Crystal record: SnGeSc4Te8 (R3m)

SnGeSc4Te8 was derived from SnGeIn4Se8 (R3m) by replacing In by Sc, then replacing Se by Te.

Structure relaxed by HSE06 in the program VASP. Relaxed separately: r2SCAN (VASP) and the machine-learned potential PET-MAD-S 1.6.

Computing times, on virtual CPUs of a shared Intel Xeon server
Method | k-points | One run
HSE06 (VASP) | 2×2×2 | 6.7 min on 16 CPUs
r2SCAN (VASP) | 4×4×4 | 5.2 min on 4 CPUs
LMBJ (VASP) | 4×4×4 | 30 min on 2 CPUs
PBEsol0 (VASP) | 2×2×2 | 5.3 min on 12 CPUs
PET-MAD-S 1.6 | n/a | under 1 s on 1 CPU
One run is the wall time to compute the 14-atom cell from scratch, at fixed geometry with those k-points, plus any analysis of its bands, orbitals and charges, which differs between methods. Semilocal runs correct the energies, forces and stresses of HSE06 (VASP) for a coarse k-mesh, and a single run's time leaves them out.

Spin-orbit coupling is left out of the properties listed below, though the crystal holds Te. The HSE06 k-mesh is coarse, which can put its gap about 0.05 eV off.

The crystal is trigonal (R3m). Its primitive cell in extended XYZ format, in Å:
14
Lattice="4.2521 2.455 7.4209 -4.2521 2.455 7.4209 0 -4.9099 7.4209" pbc="T T T"
Ge 0 0 16.776
Te 0 0 13.676
Te 0 0 3.053
Te -2.061 1.19 6.426
Te 2.061 1.19 6.426
Te 0 -2.38 6.426
Te 2.057 -1.187 10.513
Te -2.057 -1.187 10.513
Te 0 2.375 10.513
Sc 0 0 0.157
Sc -2.103 1.214 12.145
Sc 2.103 1.214 12.145
Sc 0 -2.428 12.145
Sn 0 0 8.515

Sn has 6 Te at 3.10 to 3.17 Å; Ge has 4 Te at 2.79 to 3.10 Å.

Property | HSE06 | r2SCAN | PET-MAD-S 1.6
Band gap (eV) | 1.20 | 0.80 | n/a
Formation energy (eV/atom) | −0.986 | −0.982 | −0.999
Volume per atom (Å³) | 33.20 | 33.31 | 33.24
Bulk modulus (GPa) | n/a | n/a | 41
Harmonic-mean electron mass (m_e) | n/a | 0.865 | n/a
Harmonic-mean hole mass (m_e) | 0.76 | 0.66 | n/a

In HSE06 the conduction edge is mainly Sc d. The hybrid PBEsol0 in the program VASP disagrees on the band gap, giving 1.76 eV. mBJ in the program VASP has no result, as it failed a test of convergence.

At 0 K, PET-MAD-S 1.6 finds no imaginary vibration at the zone centre.